Crystal record: Mg2HfTiO6 (Pmm2)

This crystal was derived from Ba2HfTiO6 (Pmm2; itself made from BaTiO3 by substitution) by replacing Ba by Mg.

We optimised the atoms and lattice with plane-wave PBEsol in VASP, keeping the symmetry. For comparison we relaxed it with the machine-learned potential SevenNet-0.

Computing times, on virtual CPUs of a shared server
Method | k-points | One run
PBEsol (VASP) | 7×4×7 | 3 min on 1 CPU
SevenNet-0 | n/a | under 1 s on 1 CPU
One run is the wall time to compute the 10-atom cell from scratch, at fixed geometry with those k-points, plus any analysis of its bands, orbitals and charges, which differs between methods.

An atom moved by 0.9 Å as the cell relaxed, so its bonds may not be those that it was built with. A machine-learned potential finds that this structure, once disturbed, distorts and gains at least 193 meV per atom.

The crystal is orthorhombic (Pmm2). Its primitive cell in extended XYZ format, in Å:
10
Lattice="0 3.817 0 7.5833 0 0 0 0 -4.4461" pbc="T T T"
O 0 1.908 -0.131
O 1.958 0 -0.109
O 0 0 -2.058
O 3.792 1.908 -0.074
O 5.626 0 -0.109
O 3.792 0 -2.246
Ti 3.792 0 -3.967
Mg 1.939 1.908 -0.962
Mg 5.644 1.908 -0.962
Hf 0 0 -3.964

Hf has 5 O at 1.91 to 2.04 Å; Mg has 4 O at 2.05 to 2.11 Å; Ti has 5 O at 1.72 to 1.99 Å.

Method | Band gap (eV) | Formation energy (eV/atom) | Volume per atom (Å³) | Harmonic-mean electron mass (m_e)
PBEsol | 2.59 | −2.891 | 12.87 | 0.466
SevenNet-0 | n/a | −2.828 | 13.59 | n/a

In PBEsol the gap is indirect; the valence edge is mainly O p; the conduction edge is mainly Mg s and O s.

At 0 K, SevenNet-0 finds it unstable, with imaginary vibration at the zone centre (down to 62i cm⁻¹).